Relaxed structures: Cs2TlSb

Films of Cs2TlSb with (010) faces were cut to different thicknesses. Each has the bulk's composition, and bare surfaces. Indices refer to the conventional cell of the ordered crystal (P21/m). The in-plane lattice was held at the bulk's, and all atoms relaxed.

Cs2TlSb (P21/m), relaxed in PBEsol:
{"group": "P2_1/m", "cell": {"a": 7.702, "b": 4.743, "c": 10.981, "beta": 108.81}, "sites": [["Cs", "2e", 0.211, 0.75, 0.4226], ["Cs", "2e", 0.2678, 0.25, 0.0715], ["Sb", "2e", 0.1587, 0.75, 0.7812], ["Tl", "2e", 0.3523, 0.25, 0.7194]]}

Cs2TlSb (P21/m), relaxed in r2SCAN:
{"group": "P2_1/m", "cell": {"a": 7.842, "b": 4.803, "c": 11.201, "beta": 108.73}, "sites": [["Cs", "2e", 0.2101, 0.75, 0.4231], ["Cs", "2e", 0.2683, 0.25, 0.0711], ["Sb", "2e", 0.159, 0.75, 0.7806], ["Tl", "2e", 0.3507, 0.25, 0.7198]]}

The (010) surface of Cs2TlSb (P21/m), 4.7 Å film, relaxed in HSE06:
8
Lattice="11.2612 0.0698 0 -2.5044 7.4622 0 0 0 15.3709" pbc="T T F"
Cs 4.737 1.371 5.784
Tl 1.976 4.578 6.088
Cs 8.355 5.466 6.532
Sb 8.217 1.43 7.509
Sb 0.54 6.102 7.862
Cs 0.402 2.066 8.839
Tl 6.78 2.954 9.283
Cs 4.019 6.161 9.587

The (010) surface of Cs2TlSb (P21/m), 4.7 Å film, relaxed in PBEsol:
8
Lattice="10.9793 0.003 0 -2.4848 7.2917 0 0 0 15.3709" pbc="T T F"
Cs 4.586 1.332 5.79
Tl 1.947 4.467 6.228
Cs 8.056 5.319 6.534
Sb 8.053 1.288 7.446
Sb 0.441 6.007 7.925
Cs 0.438 1.975 8.837
Tl 6.547 2.827 9.143
Cs 3.908 5.963 9.581

The (010) surface of Cs2TlSb (P21/m), 4.7 Å film, relaxed in r2SCAN:
8
Lattice="11.2033 0.0136 0 -2.5285 7.4219 0 0 0 15.3709" pbc="T T F"
Cs 4.686 1.365 5.751
Tl 1.974 4.583 6.237
Cs 8.222 5.424 6.525
Sb 8.217 1.314 7.44
Sb 0.457 6.121 7.93
Cs 0.453 2.011 8.846
Tl 6.7 2.852 9.134
Cs 3.989 6.071 9.62

The (010) surface of Cs2TlSb (P21/m), 7.1 Å film, relaxed in HSE06:
12
Lattice="11.2612 0.0698 0 -2.5044 7.4622 0 0 0 17.7417" pbc="T T F"
Cs 9.073 5.314 5.758
Cs 4.003 1.543 6.269
Sb 7.834 1.725 6.259
Tl 1.741 4.942 7.231
Cs -0.078 1.977 8.871
Tl 7.467 2.126 8.871
Cs 5.335 5.782 8.871
Sb -0.208 6.421 8.871
Tl 1.741 4.942 10.511
Cs 4.003 1.543 11.473
Sb 7.834 1.725 11.483
Cs 9.073 5.314 11.984

The (010) surface of Cs2TlSb (P21/m), 7.1 Å film, relaxed in PBEsol:
12
Lattice="10.9793 0.003 0 -2.4848 7.2917 0 0 0 17.7417" pbc="T T F"
Cs 8.786 5.133 5.808
Cs 3.856 1.527 6.307
Sb 7.637 1.547 6.263
Tl 1.724 4.87 7.253
Cs -0.093 2.004 8.871
Tl 7.227 1.959 8.871
Cs 5.261 5.543 8.871
Sb -0.279 6.286 8.871
Tl 1.724 4.87 10.489
Cs 3.856 1.527 11.435
Sb 7.637 1.547 11.479
Cs 8.786 5.133 11.933

The (010) surface of Cs2TlSb (P21/m), 7.1 Å film, relaxed in r2SCAN:
12
Lattice="11.2033 0.0136 0 -2.5285 7.4219 0 0 0 17.7417" pbc="T T F"
Cs 8.957 5.258 5.763
Cs 3.949 1.541 6.263
Sb 7.803 1.604 6.253
Tl 1.736 4.948 7.244
Cs -0.083 2.042 8.871
Tl 7.408 1.989 8.871
Cs 5.356 5.636 8.871
Sb -0.264 6.396 8.871
Tl 1.736 4.948 10.498
Cs 3.949 1.541 11.478
Sb 7.803 1.604 11.489
Cs 8.957 5.258 11.978
